BaPb2Zr3O9 (C2)

BaPb2Zr3O9 was derived from PbZrO3 (Amm2) by replacing 33.3% of the Pb by Ba in an ordered pattern.

Structure relaxed by HSE06 in the program VASP. Also run on that structure: LAK (VASP). Relaxed separately: r2SCAN (VASP) and the machine-learned potential SevenNet-l3i5.

Computing times, on virtual CPUs of a shared Intel Xeon server
Method | k-points | One run
HSE06 (VASP) | 3×3×2 | 18 min on 16 CPUs
r2SCAN (VASP) | 5×5×3 | 3.6 min on 6 CPUs
LAK (VASP) | 5×5×3 | 10 min on 2 CPUs
TASK (VASP) | 5×5×3 | 5.6 min on 2 CPUs
r2SCANh (VASP) | 3×3×2 | 7.9 min on 16 CPUs
HSE06+BSE (VASP) | 5×5×3 | 39 min on 16 CPUs
SevenNet-l3i5 | n/a | 1 s on 1 CPU
One run is the wall time to compute the 15-atom cell from scratch, at fixed geometry with those k-points, plus any analysis of its bands, orbitals and charges, which differs between methods. Semilocal runs correct the energies, forces and stresses of HSE06 (VASP) for a coarse k-mesh, and a single run's time leaves them out. The time of a method with +BSE in its name includes its semilocal bands and screening, but not the run whose gap it borrows.

Spin-orbit coupling is left out of the properties listed below, though the crystal holds Pb. The HSE06 k-mesh is coarse, which can put its gap about 0.05 eV off.

The crystal is monoclinic, C2 (No. 5), with a = 10.208 Å, b = 5.986 Å, c = 7.219 Å, β = 90.1°. Its sites are O 2a (0, 0.399, 0), 4c (0.3370, 0.394, 0.327), 4c (0.0790, 0.664, 0.334), 4c (0.0963, 0.150, 0.329), 4c (0.2562, 0.152, 0.015); Zr 4c (0.1621, 0.433, 0.170), 2b (0, 0.935, 1/2); Ba 2a (0, 0.938, 0); Pb 4c (0.1775, 0.499, 0.679). Zr has 6 O at 2.01 to 2.23 Å; Pb has 3 O at 2.37 to 2.49 Å.

At 0 K, SevenNet-l3i5 finds it unstable, with imaginary vibration at the zone centre (down to 42i cm⁻¹).

Band gap (eV): HSE06 gives 4.75, r2SCAN gives 4.05, LAK gives 4.20
Formation energy (eV/atom): HSE06 gives −2.882, r2SCAN gives −3.054, SevenNet-l3i5 gives −2.692
Volume per atom (Å³): HSE06 gives 14.70, r2SCAN gives 14.79, SevenNet-l3i5 gives 15.36

In HSE06 the gap is indirect. Excitons were added by the Bethe-Salpeter equation (HSE06+BSE, in VASP), on PBEsol bands moved rigidly to the gap of HSE06. The equation's k-mesh and limited bands can put its refractive index 5% off, or 10% near the absorption edge. HSE06's gap is often 1 to 3 eV too narrow in a wide-gap crystal, and about 1 eV in a thin film, which puts the excitons too low by as much, and an index up to 15% too high. In HSE06+BSE, the mean refractive index at 589 nm is 2.45.